Relaxed structures: Mg2Zn2S3Te

In Mg2Zn2S3Te, every Mg atom was replaced by Cd, Hg or Pb. Each began in the structure of Mg2Zn2S3Te, and the atoms and the lattice relaxed within its symmetry.

Mg2Zn2S3Te (P3m1), relaxed in PBEsol+U (VASP):
{"group": "P3m1", "cell": {"a": 3.971, "c": 13.231}, "sites": [["Mg", "1c", "2/3", "1/3", 0.2751], ["Mg", "1c", "2/3", "1/3", 0.7431], ["S", "1b", "1/3", "2/3", 0.6823], ["S", "1c", "2/3", "1/3", 0.4601], ["S", "1c", "2/3", "1/3", 0.9285], ["Te", "1b", "1/3", "2/3", 0.1733], ["Zn", "1b", "1/3", "2/3", 0.51], ["Zn", "1b", "1/3", "2/3", 0.9775]]}

Mg2Zn2S3Te (P3m1), relaxed in mBEEF (VASP):
{"group": "P3m1", "cell": {"a": 4.064, "c": 13.314}, "sites": [["Mg", "1c", "2/3", "1/3", 0.2727], ["Mg", "1c", "2/3", "1/3", 0.7421], ["S", "1b", "1/3", "2/3", 0.6854], ["S", "1c", "2/3", "1/3", 0.4563], ["S", "1c", "2/3", "1/3", 0.9264], ["Te", "1b", "1/3", "2/3", 0.1781], ["Zn", "1b", "1/3", "2/3", 0.5091], ["Zn", "1b", "1/3", "2/3", 0.9798]]}

Mg2Zn2S3Te (P3m1), relaxed in WC (SIESTA):
{"group": "P3m1", "cell": {"a": 4.044, "c": 13.381}, "sites": [["Mg", "1c", "2/3", "1/3", 0.2742], ["Mg", "1c", "2/3", "1/3", 0.7422], ["S", "1b", "1/3", "2/3", 0.6849], ["S", "1c", "2/3", "1/3", 0.4588], ["S", "1c", "2/3", "1/3", 0.9269], ["Te", "1b", "1/3", "2/3", 0.1757], ["Zn", "1b", "1/3", "2/3", 0.5099], ["Zn", "1b", "1/3", "2/3", 0.9774]]}

Cd2Zn2S3Te (P3m1), relaxed in PBEsol+U (VASP):
{"group": "P3m1", "cell": {"a": 4.011, "c": 13.515}, "sites": [["Cd", "1c", "2/3", "1/3", 0.2764], ["Cd", "1c", "2/3", "1/3", 0.7463], ["S", "1b", "1/3", "2/3", 0.6762], ["S", "1c", "2/3", "1/3", 0.4609], ["S", "1c", "2/3", "1/3", 0.9331], ["Te", "1b", "1/3", "2/3", 0.171], ["Zn", "1b", "1/3", "2/3", 0.5074], ["Zn", "1b", "1/3", "2/3", 0.9787]]}

Cd2Zn2S3Te (P3m1), relaxed in mBEEF (VASP):
{"group": "P3m1", "cell": {"a": 4.109, "c": 13.636}, "sites": [["Cd", "1c", "2/3", "1/3", 0.2737], ["Cd", "1c", "2/3", "1/3", 0.7456], ["S", "1b", "1/3", "2/3", 0.679], ["S", "1c", "2/3", "1/3", 0.4592], ["S", "1c", "2/3", "1/3", 0.9332], ["Te", "1b", "1/3", "2/3", 0.1754], ["Zn", "1b", "1/3", "2/3", 0.5048], ["Zn", "1b", "1/3", "2/3", 0.9792]]}

Cd2Zn2S3Te (P3m1), relaxed in HSE06 (our DFT code):
{"group": "P3m1", "cell": {"a": 4.096, "c": 13.662}, "sites": [["Cd", "1c", "2/3", "1/3", 0.2741], ["Cd", "1c", "2/3", "1/3", 0.745], ["S", "1b", "1/3", "2/3", 0.6792], ["S", "1c", "2/3", "1/3", 0.4587], ["S", "1c", "2/3", "1/3", 0.9314], ["Te", "1b", "1/3", "2/3", 0.1738], ["Zn", "1b", "1/3", "2/3", 0.5076], ["Zn", "1b", "1/3", "2/3", 0.9802]]}

Hg2Zn2S3Te (P3m1), relaxed in PBEsol+U (VASP):
{"group": "P3m1", "cell": {"a": 4.016, "c": 13.611}, "sites": [["Hg", "1c", "2/3", "1/3", 0.2787], ["Hg", "1c", "2/3", "1/3", 0.7479], ["S", "1b", "1/3", "2/3", 0.6739], ["S", "1c", "2/3", "1/3", 0.4609], ["S", "1c", "2/3", "1/3", 0.9341], ["Te", "1b", "1/3", "2/3", 0.1699], ["Zn", "1b", "1/3", "2/3", 0.5065], ["Zn", "1b", "1/3", "2/3", 0.9781]]}

Hg2Zn2S3Te (P3m1), relaxed in mBEEF (VASP):
{"group": "P3m1", "cell": {"a": 4.109, "c": 13.698}, "sites": [["Hg", "1c", "2/3", "1/3", 0.2733], ["Hg", "1c", "2/3", "1/3", 0.7465], ["S", "1b", "1/3", "2/3", 0.6766], ["S", "1c", "2/3", "1/3", 0.4569], ["S", "1c", "2/3", "1/3", 0.9339], ["Te", "1b", "1/3", "2/3", 0.1759], ["Zn", "1b", "1/3", "2/3", 0.5043], ["Zn", "1b", "1/3", "2/3", 0.9827]]}

Hg2Zn2S3Te (P3m1), relaxed in HSE06 (our DFT code):
{"group": "P3m1", "cell": {"a": 4.098, "c": 13.736}, "sites": [["Hg", "1c", "2/3", "1/3", 0.2761], ["Hg", "1c", "2/3", "1/3", 0.7464], ["S", "1b", "1/3", "2/3", 0.6774], ["S", "1c", "2/3", "1/3", 0.4584], ["S", "1c", "2/3", "1/3", 0.9322], ["Te", "1b", "1/3", "2/3", 0.1733], ["Zn", "1b", "1/3", "2/3", 0.5067], ["Zn", "1b", "1/3", "2/3", 0.9796]]}

Pb2Zn2S3Te (P3m1), unstable to distortion according to a learned potential, relaxed in r2SCAN (our DFT code):
{"group": "P3m1", "cell": {"a": 3.96, "c": 16.701}, "sites": [["Pb", "1c", "2/3", "1/3", 0.2679], ["Pb", "1c", "2/3", "1/3", 0.7451], ["S", "1b", "1/3", "2/3", 0.658], ["S", "1c", "2/3", "1/3", 0.476], ["S", "1c", "2/3", "1/3", 0.9551], ["Te", "1b", "1/3", "2/3", 0.1562], ["Zn", "1b", "1/3", "2/3", 0.5066], ["Zn", "1b", "1/3", "2/3", 0.9852]]}

Pb2Zn2S3Te (P3m1), unstable to distortion according to a learned potential, relaxed in PBEsol (our DFT code):
{"group": "P3m1", "cell": {"a": 3.928, "c": 16.346}, "sites": [["Pb", "1c", "2/3", "1/3", 0.2703], ["Pb", "1c", "2/3", "1/3", 0.7473], ["S", "1b", "1/3", "2/3", 0.6575], ["S", "1c", "2/3", "1/3", 0.4737], ["S", "1c", "2/3", "1/3", 0.9531], ["Te", "1b", "1/3", "2/3", 0.1555], ["Zn", "1b", "1/3", "2/3", 0.5069], ["Zn", "1b", "1/3", "2/3", 0.9856]]}

Pb2Zn2S3Te (P3m1), unstable to distortion according to a learned potential, relaxed in PBEsol+U (VASP):
{"group": "P3m1", "cell": {"a": 3.89, "c": 16.324}, "sites": [["Pb", "1c", "2/3", "1/3", 0.2705], ["Pb", "1c", "2/3", "1/3", 0.747], ["S", "1b", "1/3", "2/3", 0.6559], ["S", "1c", "2/3", "1/3", 0.4755], ["S", "1c", "2/3", "1/3", 0.9546], ["Te", "1b", "1/3", "2/3", 0.1545], ["Zn", "1b", "1/3", "2/3", 0.5069], ["Zn", "1b", "1/3", "2/3", 0.9851]]}

Pb2Zn2S3Te (P3m1), unstable to distortion according to a learned potential, relaxed in HSE06 (our DFT code):
{"group": "P3m1", "cell": {"a": 3.976, "c": 16.876}, "sites": [["Pb", "1c", "2/3", "1/3", 0.2665], ["Pb", "1c", "2/3", "1/3", 0.7439], ["S", "1b", "1/3", "2/3", 0.6594], ["S", "1c", "2/3", "1/3", 0.4765], ["S", "1c", "2/3", "1/3", 0.9556], ["Te", "1b", "1/3", "2/3", 0.1573], ["Zn", "1b", "1/3", "2/3", 0.506], ["Zn", "1b", "1/3", "2/3", 0.9847]]}

Pb2Zn2S3Te (P3m1), unstable to distortion according to a learned potential, relaxed in WC (SIESTA):
{"group": "P3m1", "cell": {"a": 3.976, "c": 16.303}, "sites": [["Pb", "1c", "2/3", "1/3", 0.2728], ["Pb", "1c", "2/3", "1/3", 0.7494], ["S", "1b", "1/3", "2/3", 0.6585], ["S", "1c", "2/3", "1/3", 0.4712], ["S", "1c", "2/3", "1/3", 0.9496], ["Te", "1b", "1/3", "2/3", 0.1566], ["Zn", "1b", "1/3", "2/3", 0.507], ["Zn", "1b", "1/3", "2/3", 0.985]]}

Cd2Zn2S3Te (P3m1), held on the lattice of Mg2Zn2S3Te, relaxed in r2SCAN (our DFT code):
{"group": "P3m1", "cell": {"a": 4.028, "c": 13.325}, "sites": [["Cd", "1c", "2/3", "1/3", 0.2754], ["Cd", "1c", "2/3", "1/3", 0.7452], ["S", "1b", "1/3", "2/3", 0.6788], ["S", "1c", "2/3", "1/3", 0.4609], ["S", "1c", "2/3", "1/3", 0.9328], ["Te", "1b", "1/3", "2/3", 0.1722], ["Zn", "1b", "1/3", "2/3", 0.5064], ["Zn", "1b", "1/3", "2/3", 0.9783]]}

Cd2Zn2S3Te (P3m1), held on the lattice of Mg2Zn2S3Te, relaxed in PBEsol (our DFT code):
{"group": "P3m1", "cell": {"a": 3.999, "c": 13.291}, "sites": [["Cd", "1c", "2/3", "1/3", 0.276], ["Cd", "1c", "2/3", "1/3", 0.7456], ["S", "1b", "1/3", "2/3", 0.6789], ["S", "1c", "2/3", "1/3", 0.4607], ["S", "1c", "2/3", "1/3", 0.9328], ["Te", "1b", "1/3", "2/3", 0.172], ["Zn", "1b", "1/3", "2/3", 0.5063], ["Zn", "1b", "1/3", "2/3", 0.9777]]}

Cd2Zn2S3Te (P3m1), held on the lattice of Mg2Zn2S3Te, relaxed in PBEsol+U (VASP):
{"group": "P3m1", "cell": {"a": 3.97, "c": 13.23}, "sites": [["Cd", "1c", "2/3", "1/3", 0.2769], ["Cd", "1c", "2/3", "1/3", 0.7463], ["S", "1b", "1/3", "2/3", 0.6766], ["S", "1c", "2/3", "1/3", 0.4625], ["S", "1c", "2/3", "1/3", 0.9344], ["Te", "1b", "1/3", "2/3", 0.1702], ["Zn", "1b", "1/3", "2/3", 0.5062], ["Zn", "1b", "1/3", "2/3", 0.977]]}

Cd2Zn2S3Te (P3m1), held on the lattice of Mg2Zn2S3Te, relaxed in mBEEF (VASP):
{"group": "P3m1", "cell": {"a": 4.064, "c": 13.313}, "sites": [["Cd", "1c", "2/3", "1/3", 0.2731], ["Cd", "1c", "2/3", "1/3", 0.7446], ["S", "1b", "1/3", "2/3", 0.6795], ["S", "1c", "2/3", "1/3", 0.4598], ["S", "1c", "2/3", "1/3", 0.9335], ["Te", "1b", "1/3", "2/3", 0.1745], ["Zn", "1b", "1/3", "2/3", 0.5054], ["Zn", "1b", "1/3", "2/3", 0.9796]]}

Cd2Zn2S3Te (P3m1), held on the lattice of Mg2Zn2S3Te, relaxed in HSE06 (our DFT code):
{"group": "P3m1", "cell": {"a": 4.041, "c": 13.346}, "sites": [["Cd", "1c", "2/3", "1/3", 0.2748], ["Cd", "1c", "2/3", "1/3", 0.7449], ["S", "1b", "1/3", "2/3", 0.6797], ["S", "1c", "2/3", "1/3", 0.4603], ["S", "1c", "2/3", "1/3", 0.9325], ["Te", "1b", "1/3", "2/3", 0.1731], ["Zn", "1b", "1/3", "2/3", 0.5064], ["Zn", "1b", "1/3", "2/3", 0.9784]]}
